Relaxed structures: ScInN2

In ScInN2, one N atom in 16 (next to 5 In and 1 Sc) was replaced by C, O or As. All runs used one cell of 32 atoms, in which the atoms and the lattice relaxed.

ScInN2 (Pmma), relaxed in r2SCAN+rVV10:
{"group": "Pmma", "cell": {"a": 6.443, "b": 3.241, "c": 9.134}, "sites": [["In", "2a", 0, 0, 0], ["In", "2f", 0.25, 0.5, 0.7456], ["N", "2f", 0.25, 0.5, 0.493], ["N", "2f", 0.25, 0.5, 0.9986], ["N", "4i", 0.0084, 0, 0.2556], ["Sc", "2c", 0, 0, 0.5], ["Sc", "2f", 0.25, 0.5, 0.2521]]}

ScInN2 (Pmma), relaxed in HSE06:
{"group": "Pmma", "cell": {"a": 6.44, "b": 3.239, "c": 9.129}, "sites": [["In", "2b", 0, 0.5, 0], ["In", "2e", 0.25, 0, 0.7458], ["N", "2e", 0.25, 0, 0.4932], ["N", "2e", 0.25, 0, 0.9988], ["N", "4j", 0.0082, 0.5, 0.2555], ["Sc", "2d", 0, 0.5, 0.5], ["Sc", "2e", 0.25, 0, 0.2519]]}

C substituting for N (next to 5 In and 1 Sc) in ScInN2 (Pmma), 1 in 16, relaxed in r2SCAN:
{"group": "Fmm2", "cell": {"a": 6.49, "b": 12.937, "c": 18.44}, "sites": [["C", "4a", 0, 0, 0.372], ["In", "4a", 0, 0, 0.2476], ["In", "4a", 0, 0, 0.7475], ["In", "8c", 0, 0.2499, 0.5029], ["In", "16e", 0.2494, 0.125, 0.3751], ["N", "4a", 0, 0, 0.1218], ["N", "4a", 0, 0, 0.6217], ["N", "4a", 0, 0, 0.8742], ["N", "8c", 0, 0.2473, 0.8759], ["N", "8c", 0, 0.2498, 0.1282], ["N", "16e", 0.2475, 0.1307, 0.7458], ["N", "16e", 0.2492, 0.1213, 0.0036], ["Sc", "4a", 0, 0, 0.0027], ["Sc", "4a", 0, 0, 0.5025], ["Sc", "8c", 0, 0.2496, 0.7479], ["Sc", "16e", 0.2498, 0.1253, 0.6256]]}

C substituting for N (next to 5 In and 1 Sc) in ScInN2 (Pmma), 1 in 16, relaxed in PBEsol:
{"group": "Fmm2", "cell": {"a": 6.468, "b": 12.875, "c": 18.352}, "sites": [["C", "4a", 0, 0, 0.3716], ["In", "4a", 0, 0, 0.2471], ["In", "4a", 0, 0, 0.7472], ["In", "8c", 0, 0.2499, 0.5032], ["In", "16e", 0.2491, 0.1248, 0.3751], ["N", "4a", 0, 0, 0.1214], ["N", "4a", 0, 0, 0.6213], ["N", "4a", 0, 0, 0.8741], ["N", "8c", 0, 0.2472, 0.876], ["N", "8c", 0, 0.2498, 0.1286], ["N", "16e", 0.2475, 0.1314, 0.7454], ["N", "16e", 0.2493, 0.1205, 0.004], ["Sc", "4a", 0, 0, 0.0027], ["Sc", "4a", 0, 0, 0.5026], ["Sc", "8c", 0, 0.2497, 0.7478], ["Sc", "16e", 0.2498, 0.1253, 0.6256]]}

C substituting for N (next to 5 In and 1 Sc) in ScInN2 (Pmma), 1 in 16, relaxed in r2SCAN+rVV10:
{"group": "Fmm2", "cell": {"a": 6.475, "b": 12.906, "c": 18.39}, "sites": [["C", "4a", 0, 0, 0.3721], ["In", "4a", 0, 0, 0.2475], ["In", "4a", 0, 0, 0.7475], ["In", "8c", 0, 0.2499, 0.5029], ["In", "16e", 0.2494, 0.125, 0.3751], ["N", "4a", 0, 0, 0.1218], ["N", "4a", 0, 0, 0.6217], ["N", "4a", 0, 0, 0.8743], ["N", "8c", 0, 0.2473, 0.8758], ["N", "8c", 0, 0.2498, 0.1282], ["N", "16e", 0.2475, 0.1306, 0.7459], ["N", "16e", 0.2492, 0.1213, 0.0035], ["Sc", "4a", 0, 0, 0.0025], ["Sc", "4a", 0, 0, 0.5024], ["Sc", "8c", 0, 0.2496, 0.7481], ["Sc", "16e", 0.2498, 0.1253, 0.6256]]}

C substituting for N (next to 5 In and 1 Sc) in ScInN2 (Pmma), 1 in 16, relaxed in HSE06:
{"group": "Fmm2", "cell": {"a": 6.469, "b": 12.895, "c": 18.398}, "sites": [["C", "4a", 0, 0, 0.3721], ["In", "4a", 0, 0, 0.2477], ["In", "4a", 0, 0, 0.7474], ["In", "8c", 0, 0.2499, 0.503], ["In", "16e", 0.2495, 0.1251, 0.3751], ["N", "4a", 0, 0, 0.1219], ["N", "4a", 0, 0, 0.6217], ["N", "4a", 0, 0, 0.8744], ["N", "8c", 0, 0.2474, 0.8757], ["N", "8c", 0, 0.2498, 0.1282], ["N", "16e", 0.2475, 0.1305, 0.7459], ["N", "16e", 0.2491, 0.1214, 0.0035], ["Sc", "4a", 0, 0, 0.0026], ["Sc", "4a", 0, 0, 0.5024], ["Sc", "8c", 0, 0.2496, 0.748], ["Sc", "16e", 0.2498, 0.1253, 0.6256]]}

O substituting for N (next to 5 In and 1 Sc) in ScInN2 (Pmma), 1 in 16, relaxed in r2SCAN:
{"group": "Fmm2", "cell": {"a": 6.513, "b": 12.952, "c": 18.226}, "sites": [["In", "4a", 0, 0, 0.2437], ["In", "4a", 0, 0, 0.7467], ["In", "8c", 0, 0.2494, 0.5033], ["In", "16e", 0.2452, 0.1272, 0.8751], ["N", "4a", 0, 0, 0.1204], ["N", "4a", 0, 0, 0.6212], ["N", "4a", 0, 0, 0.8734], ["N", "8c", 0, 0.2466, 0.376], ["N", "8c", 0, 0.2499, 0.629], ["N", "16e", 0.2478, 0.1275, 0.2491], ["N", "16e", 0.2492, 0.1206, 0.5011], ["O", "4a", 0, 0, 0.3765], ["Sc", "4a", 0, 0, 0.0025], ["Sc", "4a", 0, 0, 0.5049], ["Sc", "8c", 0, 0.2493, 0.2472], ["Sc", "16e", 0.2497, 0.1253, 0.1247]]}

O substituting for N (next to 5 In and 1 Sc) in ScInN2 (Pmma), 1 in 16, relaxed in PBEsol:
{"group": "Fmm2", "cell": {"a": 6.489, "b": 12.893, "c": 18.147}, "sites": [["In", "4a", 0, 0, 0.2433], ["In", "4a", 0, 0, 0.7462], ["In", "8c", 0, 0.2494, 0.5038], ["In", "16e", 0.2451, 0.1271, 0.8751], ["N", "4a", 0, 0, 0.1199], ["N", "4a", 0, 0, 0.6208], ["N", "4a", 0, 0, 0.8731], ["N", "8c", 0, 0.2465, 0.3763], ["N", "8c", 0, 0.2499, 0.6295], ["N", "16e", 0.2477, 0.1282, 0.2487], ["N", "16e", 0.2492, 0.1199, 0.5015], ["O", "4a", 0, 0, 0.3765], ["Sc", "4a", 0, 0, 0.0027], ["Sc", "4a", 0, 0, 0.505], ["Sc", "8c", 0, 0.2495, 0.247], ["Sc", "16e", 0.2497, 0.1253, 0.1246]]}

O substituting for N (next to 5 In and 1 Sc) in ScInN2 (Pmma), 1 in 16, relaxed in r2SCAN+rVV10:
{"group": "Fmm2", "cell": {"a": 6.496, "b": 12.917, "c": 18.182}, "sites": [["In", "4a", 0, 0, 0.2438], ["In", "4a", 0, 0, 0.7467], ["In", "8c", 0, 0.2494, 0.5033], ["In", "16e", 0.2452, 0.1271, 0.8751], ["N", "4a", 0, 0, 0.1204], ["N", "4a", 0, 0, 0.6212], ["N", "4a", 0, 0, 0.8734], ["N", "8c", 0, 0.2466, 0.376], ["N", "8c", 0, 0.2499, 0.629], ["N", "16e", 0.2478, 0.1275, 0.2492], ["N", "16e", 0.2491, 0.1206, 0.501], ["O", "4a", 0, 0, 0.3764], ["Sc", "4a", 0, 0, 0.0024], ["Sc", "4a", 0, 0, 0.5048], ["Sc", "8c", 0, 0.2494, 0.2473], ["Sc", "16e", 0.2497, 0.1253, 0.1247]]}

O substituting for N (next to 5 In and 1 Sc) in ScInN2 (Pmma), 1 in 16, relaxed in HSE06:
{"group": "Fmm2", "cell": {"a": 6.491, "b": 12.912, "c": 18.178}, "sites": [["In", "4a", 0, 0, 0.2565], ["In", "4a", 0, 0, 0.7532], ["In", "8c", 0, 0.2494, 0.9967], ["In", "16e", 0.245, 0.1272, 0.6249], ["N", "4a", 0, 0, 0.3795], ["N", "4a", 0, 0, 0.6264], ["N", "4a", 0, 0, 0.8787], ["N", "8c", 0, 0.2466, 0.1241], ["N", "8c", 0, 0.2499, 0.8711], ["N", "16e", 0.2477, 0.1274, 0.2507], ["N", "16e", 0.2492, 0.1208, 0.9991], ["O", "4a", 0, 0, 0.1231], ["Sc", "4a", 0, 0, 0.4977], ["Sc", "4a", 0, 0, 0.9953], ["Sc", "8c", 0, 0.2492, 0.2526], ["Sc", "16e", 0.2498, 0.1253, 0.3753]]}

As substituting for N (next to 5 In and 1 Sc) in ScInN2 (Pmma), 1 in 16, relaxed in r2SCAN:
{"group": "Fmm2", "cell": {"a": 6.608, "b": 13.139, "c": 18.639}, "sites": [["As", "4a", 0, 0, 0.129], ["In", "4a", 0, 0, 0.263], ["In", "4a", 0, 0, 0.7518], ["In", "8c", 0, 0.2476, 0.9955], ["In", "16e", 0.231, 0.1322, 0.6246], ["N", "4a", 0, 0, 0.3797], ["N", "4a", 0, 0, 0.6252], ["N", "4a", 0, 0, 0.8765], ["N", "8c", 0, 0.249, 0.3718], ["N", "8c", 0, 0.2497, 0.1233], ["N", "16e", 0.2446, 0.1324, 0.7562], ["N", "16e", 0.2479, 0.122, 0.4945], ["Sc", "4a", 0, 0, 0.4975], ["Sc", "4a", 0, 0, 0.988], ["Sc", "8c", 0, 0.2492, 0.2546], ["Sc", "16e", 0.2498, 0.1269, 0.3744]]}

As substituting for N (next to 5 In and 1 Sc) in ScInN2 (Pmma), 1 in 16, relaxed in PBEsol:
{"group": "Fmm2", "cell": {"a": 6.584, "b": 13.083, "c": 18.551}, "sites": [["As", "4a", 0, 0, 0.3709], ["In", "4a", 0, 0, 0.2366], ["In", "4a", 0, 0, 0.748], ["In", "8c", 0, 0.2474, 0.5048], ["In", "16e", 0.2306, 0.1323, 0.8753], ["N", "4a", 0, 0, 0.1197], ["N", "4a", 0, 0, 0.6234], ["N", "4a", 0, 0, 0.8747], ["N", "8c", 0, 0.2488, 0.1285], ["N", "8c", 0, 0.2489, 0.377], ["N", "16e", 0.2446, 0.1332, 0.7436], ["N", "16e", 0.248, 0.121, 0.0057], ["Sc", "4a", 0, 0, 0.0025], ["Sc", "4a", 0, 0, 0.5122], ["Sc", "8c", 0, 0.249, 0.2453], ["Sc", "16e", 0.2496, 0.1269, 0.1256]]}

As substituting for N (next to 5 In and 1 Sc) in ScInN2 (Pmma), 1 in 16, relaxed in r2SCAN+rVV10:
{"group": "Fmm2", "cell": {"a": 6.592, "b": 13.106, "c": 18.588}, "sites": [["As", "4a", 0, 0, 0.3712], ["In", "4a", 0, 0, 0.2371], ["In", "4a", 0, 0, 0.7483], ["In", "8c", 0, 0.2476, 0.5045], ["In", "16e", 0.231, 0.1322, 0.8753], ["N", "4a", 0, 0, 0.1202], ["N", "4a", 0, 0, 0.6236], ["N", "4a", 0, 0, 0.8749], ["N", "8c", 0, 0.249, 0.1282], ["N", "8c", 0, 0.2494, 0.3766], ["N", "16e", 0.2447, 0.1323, 0.744], ["N", "16e", 0.2479, 0.1219, 0.0053], ["Sc", "4a", 0, 0, 0.0021], ["Sc", "4a", 0, 0, 0.5118], ["Sc", "8c", 0, 0.2491, 0.2457], ["Sc", "16e", 0.2497, 0.1269, 0.1256]]}

As substituting for N (next to 5 In and 1 Sc) in ScInN2 (Pmma), 1 in 16, relaxed in HSE06:
{"group": "Fmm2", "cell": {"a": 6.588, "b": 13.102, "c": 18.586}, "sites": [["As", "4a", 0, 0, 0.371], ["In", "4a", 0, 0, 0.237], ["In", "4a", 0, 0, 0.7482], ["In", "8c", 0, 0.2476, 0.5045], ["In", "16e", 0.2307, 0.1322, 0.8753], ["N", "4a", 0, 0, 0.1204], ["N", "4a", 0, 0, 0.6234], ["N", "4a", 0, 0, 0.875], ["N", "8c", 0, 0.249, 0.1281], ["N", "8c", 0, 0.2498, 0.3766], ["N", "16e", 0.2446, 0.1322, 0.7439], ["N", "16e", 0.248, 0.1221, 0.0054], ["Sc", "4a", 0, 0, 0.0023], ["Sc", "4a", 0, 0, 0.5119], ["Sc", "8c", 0, 0.2491, 0.2455], ["Sc", "16e", 0.2498, 0.127, 0.1256]]}
